Relaxed structures: BaH4O2Br2

Films of BaH4O2Br2 with (001) faces were cut to different thicknesses. Each has the bulk's composition, and bare surfaces. The in-plane lattice was held at the bulk's, and all atoms relaxed.

BaH4O2Br2 (C2/c), relaxed in HSE06 (our DFT code):
{"group": "C2/c", "cell": {"a": 10.566, "b": 7.199, "c": 8.433, "beta": 113.67}, "sites": [["Ba", "4e", 0, 0.1047, 0.75], ["Br", "8f", 0.2163, 0.4767, 0.8527], ["H", "8f", 0.073, 0.3106, 0.1307], ["H", "8f", 0.0855, 0.3125, 0.4488], ["O", "8f", 0.0067, 0.2364, 0.4399]]}

BaH4O2Br2 (C2/c), relaxed in PBEsol (our DFT code):
{"group": "C2/c", "cell": {"a": 10.408, "b": 6.985, "c": 8.255, "beta": 113.36}, "sites": [["Ba", "4e", 0, 0.1023, 0.25], ["Br", "8f", 0.2172, 0.4793, 0.3536], ["H", "8f", 0.0765, 0.3183, 0.6344], ["H", "8f", 0.0869, 0.3197, 0.9469], ["O", "8f", 0.0056, 0.2406, 0.9407]]}

BaH4O2Br2 (C2/c), relaxed in r2SCAN (our DFT code):
{"group": "C2/c", "cell": {"a": 10.502, "b": 7.159, "c": 8.379, "beta": 113.58}, "sites": [["Ba", "4e", 0, 0.1022, 0.75], ["Br", "8f", 0.2173, 0.476, 0.8519], ["H", "8f", 0.0727, 0.3143, 0.1307], ["H", "8f", 0.0871, 0.3153, 0.4504], ["O", "8f", 0.0073, 0.2389, 0.4408]]}

BaH4O2Br2 (C2/c), relaxed in r2SCAN+D3(BJ)-ATM (our DFT code):
{"group": "C2/c", "cell": {"a": 10.449, "b": 7.115, "c": 8.33, "beta": 113.54}, "sites": [["Ba", "4e", 0, 0.1011, 0.75], ["Br", "8f", 0.2178, 0.4753, 0.8516], ["H", "8f", 0.0726, 0.3169, 0.1307], ["H", "8f", 0.088, 0.3176, 0.4509], ["O", "8f", 0.0077, 0.2409, 0.4414]]}

BaH4O2Br2 (C2/c), relaxed in LDA (SIESTA):
{"group": "C2/c", "cell": {"a": 10.275, "b": 6.77, "c": 8.078, "beta": 113.14}, "sites": [["Ba", "4e", 0, 0.0991, 0.25], ["Br", "8f", 0.2186, 0.4819, 0.3547], ["H", "8f", 0.0791, 0.3274, 0.6374], ["H", "8f", 0.0886, 0.3276, 0.9461], ["O", "8f", 0.0048, 0.2463, 0.942]]}

The (001) surface of BaH4O2Br2 (C2/c), 3.8 Å film, relaxed in HSE06 (our DFT code):
9
Lattice="6.3944 0.044 0 -2.3847 5.9332 0 0 0 15.9838" pbc="T T F"
H 2.889 4.415 6.298
O 2.362 5.22 6.357
H 1.448 4.93 6.524
Br -0.799 4.105 7.166
Ba -0.364 0.95 7.992
Br 2.72 1.744 8.817
H 2.632 4.136 9.46
O 2.553 5.091 9.627
H 1.608 5.274 9.686

The (001) surface of BaH4O2Br2 (C2/c), 3.8 Å film, relaxed in PBEsol (our DFT code):
9
Lattice="6.2678 0.0007 0 -2.3768 5.7997 0 0 0 15.9838" pbc="T T F"
O 2.364 4.912 6.457
H 2.709 4.024 6.72
H 1.402 4.835 6.686
Br -0.565 4.211 7.857
Ba -0.354 0.942 7.992
Br 2.751 1.986 8.127
H 2.582 4.044 9.297
H 1.336 4.945 9.263
O 2.288 4.963 9.527

The (001) surface of BaH4O2Br2 (C2/c), 3.8 Å film, relaxed in r2SCAN (our DFT code):
9
Lattice="6.3558 0.0455 0 -2.3687 5.8981 0 0 0 15.9838" pbc="T T F"
O 2.43 5.076 6.417
H 2.915 4.247 6.53
H 1.501 4.85 6.614
Br -0.681 4.179 7.414
Ba -0.351 0.961 7.992
Br 2.753 1.876 8.57
H 2.546 4.149 9.37
H 1.451 5.229 9.454
O 2.402 5.095 9.567

The (001) surface of BaH4O2Br2 (C2/c), 3.8 Å film, relaxed in r2SCAN+D3(BJ)-ATM (our DFT code):
9
Lattice="6.3205 0.0443 0 -2.3564 5.865 0 0 0 15.9838" pbc="T T F"
O 2.42 5.04 6.414
H 2.9 4.21 6.538
H 1.489 4.822 6.612
Br -0.671 4.166 7.42
Ba -0.347 0.959 7.992
Br 2.744 1.875 8.563
H 2.532 4.122 9.372
H 1.43 5.196 9.446
O 2.381 5.066 9.57

The (001) surface of BaH4O2Br2 (C2/c), 7.6 Å film, relaxed in HSE06 (our DFT code):
18
Lattice="6.3944 0.044 0 -2.3847 5.9332 0 0 0 19.7715" pbc="T T F"
H 3.34 4.807 6.061
O 2.766 5.569 6.199
H 1.864 5.219 6.261
Br -0.405 4.404 7.096
Ba -0.136 1.165 8.144
Br 2.929 2.185 8.671
H 1.209 5.164 8.685
H 2.365 4.388 9.331
O 1.973 5.279 9.283
H -1.117 3.442 10.44
O -0.725 2.551 10.489
H 0.038 2.666 11.087
Br -1.682 5.646 11.1
Ba 3.768 0.732 11.628
Br 1.652 3.426 12.676
H -0.616 2.612 13.51
O 4.875 2.305 13.573
H 4.302 3.067 13.71

The (001) surface of BaH4O2Br2 (C2/c), 7.6 Å film, relaxed in PBEsol (our DFT code):
18
Lattice="6.2678 0.0007 0 -2.3768 5.7997 0 0 0 19.7715" pbc="T T F"
H 3.212 4.522 6.229
O 2.636 5.311 6.28
H 1.714 4.967 6.388
Br -0.442 4.31 7.166
Ba -0.162 1.102 8.161
Br 2.862 2.146 8.688
H 1.078 5.018 8.714
O 1.861 5.136 9.321
H 2.263 4.226 9.352
H -1.092 3.4 10.419
O -0.69 2.489 10.451
H 0.093 2.607 11.058
Br -1.691 5.479 11.084
Ba 3.71 0.724 11.61
Br 1.613 3.315 12.605
H -0.544 2.658 13.384
O 4.802 2.315 13.492
H 4.227 3.104 13.543

The (001) surface of BaH4O2Br2 (C2/c), 7.6 Å film, relaxed in r2SCAN (our DFT code):
18
Lattice="6.3558 0.0455 0 -2.3687 5.8981 0 0 0 19.7715" pbc="T T F"
H 3.252 4.62 6.201
H 1.786 5.088 6.346
O 2.701 5.411 6.266
Br -0.441 4.36 7.161
Ba -0.144 1.104 8.134
Br 2.915 2.177 8.645
H 1.175 5.123 8.731
O 1.942 5.247 9.328
H 2.332 4.353 9.39
O -0.7 2.538 10.443
H -1.09 3.432 10.381
H 0.066 2.662 11.041
Br -1.673 5.608 11.127
Ba 3.755 0.783 11.638
Br 1.683 3.425 12.61
H -0.544 2.697 13.425
O 4.897 2.42 13.506
H 4.345 3.211 13.57

The (001) surface of BaH4O2Br2 (C2/c), 7.6 Å film, relaxed in r2SCAN+D3(BJ)-ATM (our DFT code):
18
Lattice="6.3205 0.0443 0 -2.3564 5.865 0 0 0 19.7715" pbc="T T F"
H 3.204 4.547 6.241
O 2.662 5.346 6.281
H 1.744 5.034 6.368
Br -0.457 4.326 7.177
Ba -0.152 1.083 8.131
Br 2.896 2.163 8.643
H 1.15 5.084 8.748
O 1.918 5.209 9.343
H 2.308 4.315 9.406
O -0.684 2.532 10.428
H -1.074 3.426 10.365
H 0.084 2.657 11.023
Br -1.662 5.577 11.128
Ba 3.743 0.793 11.641
Br 1.691 3.415 12.595
H -0.51 2.707 13.403
O 4.892 2.439 13.491
H 4.35 3.238 13.531

The (001) surface of BaH4O2Br2 (C2/c), 11.4 Å film, relaxed in HSE06 (our DFT code):
27
Lattice="6.3944 0.044 0 -2.3847 5.9332 0 0 0 23.5591" pbc="T T F"
H 3.223 4.542 6.097
O 2.661 5.318 6.193
H 1.754 4.982 6.282
Br -0.488 4.245 7.087
Ba -0.202 0.972 8.054
Br 2.84 2.07 8.668
H 1.119 5.11 8.769
O 1.906 5.187 9.337
H 2.268 4.282 9.354
H -1.107 3.27 10.231
O -0.729 2.383 10.355
H 0.052 2.532 10.919
Br -1.655 5.501 11.019
Ba 3.809 0.668 11.78
Br 1.574 3.334 12.54
H 4.574 3.832 12.64
O 4.732 3.053 13.204
H -0.698 2.995 13.328
H 1.343 0.568 14.205
O 2.317 0.578 14.222
H 0.16 5.754 14.79
Br 5.473 0.303 14.891
Ba 3.227 3.006 15.505
Br -0.031 3.938 16.472
H 2.186 0.359 17.278
O 2.153 1.326 17.366
H 1.221 1.552 17.462

The (001) surface of BaH4O2Br2 (C2/c), 11.4 Å film, relaxed in PBEsol (our DFT code):
27
Lattice="6.2678 0.0007 0 -2.3768 5.7997 0 0 0 23.5591" pbc="T T F"
H 3.12 4.294 6.33
O 2.556 5.093 6.315
H 1.628 4.769 6.441
Br -0.516 4.192 7.203
Ba -0.24 0.968 8.109
Br 2.776 2.064 8.713
H 0.995 4.984 8.817
H 2.178 4.15 9.393
O 1.797 5.07 9.398
H -1.09 3.274 10.273
O -0.703 2.365 10.373
H 0.093 2.511 10.953
Br -1.666 5.387 11.022
Ba 3.756 0.666 11.78
Br 1.536 3.238 12.537
H 4.476 3.776 12.606
O 4.643 2.985 13.186
H -0.637 2.97 13.286
H 1.31 0.527 14.166
O 2.307 0.523 14.161
H 0.154 5.548 14.742
Br 5.422 0.289 14.846
Ba 3.175 2.883 15.45
Br -0.006 3.85 16.356
H 2.092 0.252 17.118
O 2.04 1.234 17.244
H 1.086 1.453 17.229

The (001) surface of BaH4O2Br2 (C2/c), 11.4 Å film, relaxed in r2SCAN (our DFT code):
27
Lattice="6.3558 0.0455 0 -2.3687 5.8981 0 0 0 23.5591" pbc="T T F"
H 3.153 4.406 6.266
O 2.616 5.208 6.277
H 1.695 4.905 6.375
Br -0.511 4.241 7.158
Ba -0.211 0.97 8.06
Br 2.84 2.092 8.649
H 1.096 5.095 8.806
H 2.253 4.273 9.394
O 1.885 5.179 9.376
H -1.087 3.3 10.213
O -0.71 2.411 10.349
H 0.073 2.567 10.914
Br -1.639 5.511 11.034
Ba 3.818 0.713 11.78
Br 1.603 3.336 12.525
H 4.585 3.849 12.645
O 4.738 3.065 13.21
H -0.652 3.008 13.346
H 1.35 0.57 14.166
O 2.328 0.573 14.183
H 0.181 5.709 14.753
Br 5.465 0.332 14.91
Ba 3.215 2.98 15.5
Br 0 3.898 16.401
H 2.146 0.293 17.184
O 2.078 1.26 17.282
H 1.131 1.453 17.293

The (001) surface of BaH4O2Br2 (C2/c), 11.4 Å film, relaxed in r2SCAN+D3(BJ)-ATM (our DFT code):
27
Lattice="6.3205 0.0443 0 -2.3564 5.865 0 0 0 23.5591" pbc="T T F"
H 3.112 4.368 6.294
O 2.58 5.175 6.289
H 1.658 4.878 6.392
Br -0.526 4.225 7.178
Ba -0.223 0.97 8.067
Br 2.821 2.089 8.659
H 1.071 5.065 8.821
H 2.232 4.243 9.403
O 1.863 5.149 9.388
H -1.079 3.306 10.218
O -0.702 2.416 10.35
H 0.083 2.569 10.913
Br -1.632 5.493 11.038
Ba 3.804 0.72 11.78
Br 1.606 3.32 12.521
H 4.571 3.843 12.646
O 4.726 3.059 13.209
H -0.627 3.003 13.341
H 1.341 0.557 14.156
O 2.319 0.559 14.171
H 0.185 5.66 14.738
Br 5.444 0.329 14.9
Ba 3.207 2.953 15.492
Br 0.013 3.863 16.381
H 2.146 0.266 17.167
O 2.07 1.233 17.27
H 1.122 1.419 17.265

The (001) surface of BaH4O2Br2 (C2/c), 15.2 Å film, relaxed in HSE06 (our DFT code):
36
Lattice="6.3944 0.044 0 -2.3847 5.9332 0 0 0 27.3467" pbc="T T F"
H 3.315 4.702 6.028
O 2.752 5.475 6.139
H 1.845 5.136 6.224
Br -0.398 4.38 7.034
Ba -0.111 1.11 8.02
Br 2.937 2.195 8.625
H 1.211 5.223 8.699
H 2.362 4.403 9.294
O 1.995 5.307 9.272
H -1.017 3.413 10.216
O -0.636 2.525 10.326
H 0.14 2.67 10.9
Br -1.585 5.623 10.98
Ba 3.897 0.8 11.694
Br 1.633 3.455 12.535
H 4.566 3.925 12.701
O 4.785 3.139 13.229
H -0.638 3.114 13.292
H 1.508 0.636 14.055
O 2.479 0.655 14.118
H 0.313 5.802 14.646
Br 5.631 0.34 14.812
Ba 3.367 2.994 15.653
H 0.729 1.08 16.447
Br 0.069 4.061 16.366
O 1.505 1.226 17.021
H 1.887 0.337 17.131
O 2.884 4.421 18.075
H 2.517 5.324 18.053
H 3.668 4.504 18.648
Br 4.327 1.599 18.721
Ba 0.98 2.64 19.327
Br -1.117 5.303 20.313
H 3.034 4.591 21.122
O 2.128 4.252 21.208
H 1.564 5.025 21.319

The (001) surface of BaH4O2Br2 (C2/c), 15.2 Å film, relaxed in PBEsol (our DFT code):
36
Lattice="6.2678 0.0007 0 -2.3768 5.7997 0 0 0 27.3467" pbc="T T F"
H 3.2 4.437 6.301
O 2.628 5.23 6.303
H 1.703 4.898 6.426
Br -0.447 4.307 7.189
Ba -0.169 1.086 8.117
Br 2.849 2.172 8.715
H 1.064 5.082 8.792
H 2.248 4.256 9.381
O 1.862 5.175 9.379
H -1.021 3.395 10.295
O -0.631 2.486 10.384
H 0.159 2.628 10.975
Br -1.618 5.486 11.026
Ba 3.81 0.786 11.739
Br 1.576 3.34 12.572
H 4.467 3.863 12.689
O 4.68 3.067 13.241
H -0.595 3.073 13.285
H 1.422 0.577 14.062
O 2.415 0.584 14.106
H 0.252 5.587 14.658
Br 5.519 0.311 14.774
Ba 3.285 2.865 15.607
Br 0.069 3.964 16.32
H 0.668 1.023 16.371
O 1.458 1.164 16.963
H 1.848 0.255 17.052
O 2.856 4.275 17.968
H 2.471 5.194 17.966
Br 4.247 1.478 18.631
H 3.655 4.369 18.554
Ba 0.996 2.564 19.229
Br -1.103 5.143 20.157
H 3.015 4.553 20.921
O 2.09 4.22 21.044
H 1.519 5.014 21.045

The (001) surface of BaH4O2Br2 (C2/c), 15.2 Å film, relaxed in r2SCAN (our DFT code):
36
Lattice="6.3558 0.0455 0 -2.3687 5.8981 0 0 0 27.3467" pbc="T T F"
H 3.231 4.535 6.224
O 2.691 5.337 6.241
H 1.771 5.029 6.338
Br -0.436 4.352 7.123
Ba -0.135 1.084 8.039
Br 2.92 2.197 8.623
H 1.169 5.187 8.762
O 1.956 5.276 9.335
H 2.329 4.373 9.354
H -1.008 3.415 10.209
O -0.63 2.523 10.334
H 0.148 2.675 10.908
Br -1.578 5.606 11.005
Ba 3.886 0.822 11.719
Br 1.649 3.426 12.537
H 4.573 3.932 12.7
O 4.78 3.143 13.236
H -0.603 3.109 13.309
H 1.468 0.62 14.037
O 2.442 0.631 14.111
H 0.279 5.74 14.647
Br 5.572 0.348 14.81
Ba 3.335 2.952 15.628
Br 0.074 4.021 16.341
H 0.717 1.054 16.438
O 1.496 1.205 17.013
H 1.873 0.314 17.137
O 2.896 4.396 18.012
H 2.523 5.299 17.993
H 3.683 4.485 18.584
Br 4.301 1.577 18.724
Ba 1.001 2.645 19.307
Br -1.067 5.275 20.223
H 3.081 4.643 21.009
O 2.161 4.336 21.106
H 1.621 5.137 21.123

The (001) surface of BaH4O2Br2 (C2/c), 15.2 Å film, relaxed in r2SCAN+D3(BJ)-ATM (our DFT code):
36
Lattice="6.3205 0.0443 0 -2.3564 5.865 0 0 0 27.3467" pbc="T T F"
H 3.201 4.48 6.267
O 2.664 5.283 6.27
H 1.743 4.98 6.371
Br -0.446 4.322 7.156
Ba -0.143 1.071 8.06
Br 2.902 2.183 8.644
H 1.149 5.145 8.791
H 2.312 4.334 9.383
O 1.937 5.238 9.362
H -0.999 3.41 10.222
O -0.621 2.518 10.345
H 0.159 2.669 10.919
Br -1.571 5.579 11.023
Ba 3.87 0.823 11.733
Br 1.648 3.408 12.542
H 4.562 3.923 12.702
O 4.764 3.134 13.241
H -0.583 3.099 13.316
H 1.443 0.609 14.031
O 2.417 0.617 14.106
H 0.263 5.694 14.645
Br 5.533 0.344 14.804
Ba 3.311 2.929 15.614
Br 0.074 3.993 16.323
H 0.701 1.039 16.428
O 1.481 1.189 17.001
H 1.859 0.298 17.125
O 2.887 4.379 17.984
H 2.512 5.282 17.963
H 3.675 4.471 18.556
Br 4.279 1.569 18.703
Ba 1.003 2.637 19.287
Br -1.051 5.251 20.191
H 3.081 4.636 20.976
O 2.16 4.334 21.077
H 1.623 5.137 21.08
